LiVPt2 (P4/mmm)

LiVPt2 was built from MgNbPt2 (P4/mmm) by replacing Mg by Li, then replacing Nb by V.

How was it computed?
The geometry is from PBEsol (VASP, 520 eV cutoff) under symmetry constraints. Single-point runs followed with the hybrid HSE06 (VASP). Values from the machine-learned potential MACE-MPA-0 and TM (VASP) follow a separate relaxation.

Computing times, on virtual CPUs of a shared Intel Xeon server
Method | k-points | One run
PBEsol (VASP) | 13×13×6 | 55 s on 1 CPU
TM (VASP) | 13×13×6 | 2.2 min on 1 CPU
HSE06 (VASP) | 12×12×6 | 12 min on 16 CPUs
RPA@r2SCAN (VASP) | n/a | 45 min on 16 CPUs
MACE-MPA-0 | n/a | under 1 s on 1 CPU
One run is the wall time to compute the 4-atom cell from scratch, at fixed geometry with those k-points, plus any analysis of its bands, orbitals and charges, which differs between methods. HSE06 (VASP) takes its exact exchange from every second k-point along each axis. The RPA's time for a cell covers about twenty starts of its program, on the primitive cell and several k-meshes, which count as one run.

The Fermi velocity is from interpolated bands, which at times puts it 10 to 20% too low. HSE06 tends to make a metal's bands too wide and its moments too large, so a GGA is often nearer to measurement. TM is Tao and Mo's meta-GGA, which comes from an expansion of the density matrix. The density of states is a broadened average over interpolated bands, and can be 20% or more from the value at the Fermi level itself.

Where are the atoms?
Tetragonal, P4/mmm (No. 123), with a = 2.756 Å, c = 7.011 Å
Li 1a (0, 0, 0)
V 1b (0, 0, 1/2)
Pt 2h (1/2, 1/2, 0.249)

What does the calculation predict?
Property | PBEsol | HSE06 | MACE-MPA-0 | TM
Formation energy (eV/atom) | −0.569 | n/a | −0.595 | −0.511
Volume per atom (Å³) | 13.32 | n/a | 13.91 | 13.24
Bulk modulus (GPa) | 129 | n/a | 132 | n/a
Density of states at E_F (states/eV per atom) | 0.69 | 0.45 | n/a | 0.68
Shear modulus (GPa) | 86 | n/a | 65 | n/a
Debye temperature from elasticity (K) | 346 | n/a | 304 | n/a
Highest phonon at Γ (cm⁻¹) | 468 | n/a | 435 | n/a
Mean Fermi velocity (10⁵ m/s) | 4.6 | 7.3 | n/a | 4.7

It has no band gap in PBEsol, and the states at the Fermi level are mainly V d and Pt d. It has none in HSE06 either.

What is known of its stability?
At 0 K, PBEsol finds no imaginary vibration at the zone centre. The RPA's numerical error is about 5 meV per atom in a crystal with a clear gap and 15 in one without, or at times three times that, so it doesn't resolve smaller differences. In RPA@r2SCAN (VASP), at the PBEsol geometry and so with some strain energy, this crystal's formation energy from the elements is −0.566 eV/atom.